Relaxed structures: Ga3Al2N5

The amount of Zn in Ga3Al2N5 was varied, by putting it in place of one Al atom in cells of 50 and 20 atoms. In each cell the atoms and the lattice relaxed.

Ga3Al2N5 (I-4m2), relaxed in r2SCAN (VASP):
{"group": "I-4m2", "cell": {"a": 3.15, "c": 22.205}, "sites": [["Al", "4e", 0, 0, 0.4007], ["Ga", "2a", 0, 0, 0], ["Ga", "4e", 0, 0, 0.1986], ["N", "2c", 0, 0.5, 0.25], ["N", "4f", 0, 0.5, 0.052], ["N", "4f", 0, 0.5, 0.6467]]}

Ga3Al2N5 (I-4m2), relaxed in PBEsol (VASP):
{"group": "I-4m2", "cell": {"a": 3.15, "c": 22.181}, "sites": [["Al", "4e", 0, 0, 0.4006], ["Ga", "2a", 0, 0, 0], ["Ga", "4e", 0, 0, 0.1987], ["N", "2c", 0, 0.5, 0.25], ["N", "4f", 0, 0.5, 0.0518], ["N", "4f", 0, 0.5, 0.6471]]}

Zn substituting for Al in Ga3Al2N5 (I-4m2), 10% Zn, spin-polarized, relaxed in r2SCAN (VASP):
50
Lattice="-3.1611 -6.3232 0 6.3221 -3.1616 0 -1.5805 4.7424 11.0844" pbc="T T T"
Ga 3.167 -6.322 -0.001
Ga 3.155 -3.163 -0.001
N -1.581 -6.323 1.147
N 1.583 -6.219 1.098
N 4.739 -3.265 1.098
N -1.577 -3.185 1.147
N 1.576 -3.138 1.147
Zn 1.58 -7.904 2.2
Al -1.553 -4.752 2.202
Al 4.732 -4.77 2.2
Al 1.59 -4.715 2.2
Al 1.553 -1.571 2.202
N -3.057 -4.746 3.306
N 0.023 -4.738 3.257
N 3.161 -4.742 3.257
N -0.023 -1.585 3.257
N 3.057 -1.577 3.306
Ga 0.001 -6.316 4.401
Ga 3.165 -6.322 4.401
Ga 0 -3.162 4.406
Ga 3.157 -3.163 4.401
Ga -0.001 -0.008 4.401
N 1.583 -6.324 5.542
N -1.583 0.001 5.542
N -1.575 -3.157 5.554
N 1.575 -3.166 5.554
N 1.581 0 5.558
Ga 1.581 -4.747 6.686
Ga -1.581 -1.576 6.686
Ga 1.579 -1.583 6.687
Ga -1.581 1.581 6.681
Ga 1.582 1.583 6.687
N 0.001 -4.741 7.836
N -3.161 -1.581 7.834
N -0.001 -1.582 7.836
N 3.162 -1.582 7.832
N -0.001 1.582 7.832
Al 0 -3.162 8.888
Al -3.166 0 8.882
Al -0.003 0 8.88
Al 3.164 0 8.88
Al 0.005 3.161 8.882
N -1.58 -3.16 9.932
N 1.579 -3.163 9.932
N -1.586 0.006 9.92
N 1.581 0 9.915
N -1.575 3.156 9.92
Ga -1.583 -1.577 11.083
Ga -1.581 1.581 11.078
Ga -1.578 4.739 11.083

Zn substituting for Al in Ga3Al2N5 (I-4m2), 10% Zn, spin-polarized, relaxed in PBEsol (VASP):
50
Lattice="-3.1558 -6.315 0 6.3136 -3.1585 0 -1.5789 4.7367 11.0945" pbc="T T T"
Ga 0.002 -6.311 -0.001
Ga -0.002 -0.004 -0.001
N -1.577 -6.315 1.141
N 1.582 -6.223 1.091
N 4.733 -3.251 1.091
N -1.575 -3.177 1.143
N 1.576 -3.138 1.143
Zn 1.579 -7.894 2.202
Al 4.727 -4.755 2.201
Al -1.56 -4.745 2.208
Al 1.587 -4.719 2.201
Al 1.561 -1.571 2.208
N -3.063 -4.739 3.323
N 0.02 -4.734 3.271
N 3.157 -4.737 3.272
N -0.019 -1.582 3.271
N 3.064 -1.576 3.323
Ga -0.001 -6.312 4.41
Ga 3.161 -6.318 4.409
Ga 0 -3.158 4.412
Ga 3.154 -3.156 4.409
Ga 0.002 -0.003 4.41
N 1.581 -6.315 5.549
N -1.58 0 5.549
N -1.571 -3.152 5.56
N 1.572 -3.163 5.56
N 1.578 0 5.568
Ga 1.579 -4.741 6.687
Ga -1.578 -1.574 6.687
Ga 1.577 -1.582 6.689
Ga -1.578 1.579 6.681
Ga 1.579 1.582 6.689
N 0.002 -4.735 7.833
N -3.156 -1.578 7.83
N -0.001 -1.58 7.833
N 3.158 -1.581 7.827
N -0.002 1.58 7.827
Al 0 -3.158 8.895
Al 3.152 -3.158 8.888
Al -0.003 0.001 8.887
Al 3.16 -0.002 8.887
Al 0.004 3.157 8.888
N -1.578 -3.156 9.945
N 1.579 -3.16 9.945
N -1.584 0.007 9.933
N 1.578 0 9.926
N -1.573 3.151 9.933
Ga 1.581 -1.577 11.093
Ga -1.578 1.579 11.09
Ga 1.575 1.577 11.093

Zn substituting for Al in Ga3Al2N5 (I-4m2), 25% Zn, spin-polarized, relaxed in r2SCAN (VASP):
20
Lattice="-3.1591 3.1588 0 -3.1563 -3.156 0 1.5782 1.578 11.215" pbc="T T T"
N -1.579 -0.084 1.083
N -4.737 0.086 1.083
Al -1.578 -1.578 2.229
Zn -1.58 1.579 2.227
N -3.074 -1.577 3.373
N -3.242 1.58 3.373
Ga -3.158 0.001 4.482
Ga 0 0 4.483
N -1.579 0.01 5.641
N -1.58 3.149 5.641
Ga -1.578 -1.578 6.767
Ga -1.58 1.579 6.78
N -3.162 1.582 7.924
N 0.002 1.576 7.924
Al -3.158 0.001 8.97
Al 0 0 8.981
N -1.587 0.001 10.016
N -1.572 3.157 10.016
Ga -1.578 -1.578 11.185
Ga -1.58 1.579 11.186

Zn substituting for Al in Ga3Al2N5 (I-4m2), 25% Zn, spin-polarized, relaxed in PBEsol (VASP) (doubtful):
20
Lattice="-3.1522 3.1519 0 -3.1518 -3.1515 0 1.5759 1.5758 11.219" pbc="T T T"
N -1.576 -0.071 1.084
N -4.728 0.072 1.084
Al -1.576 -1.576 2.23
Zn -1.576 1.576 2.228
N -3.081 -1.576 3.379
N -3.223 1.576 3.379
Ga -3.152 0 4.481
Ga 0 0 4.481
N -1.576 0.009 5.64
N -1.576 3.143 5.64
Ga -1.576 -1.576 6.765
Ga -1.576 1.576 6.777
N -3.155 1.578 7.917
N 0.003 1.574 7.917
Al -3.152 0 8.975
Al 0 0 8.985
N -1.584 0.001 10.028
N -1.568 3.151 10.028
Ga -1.576 -1.576 11.195
Ga -1.576 1.576 11.196
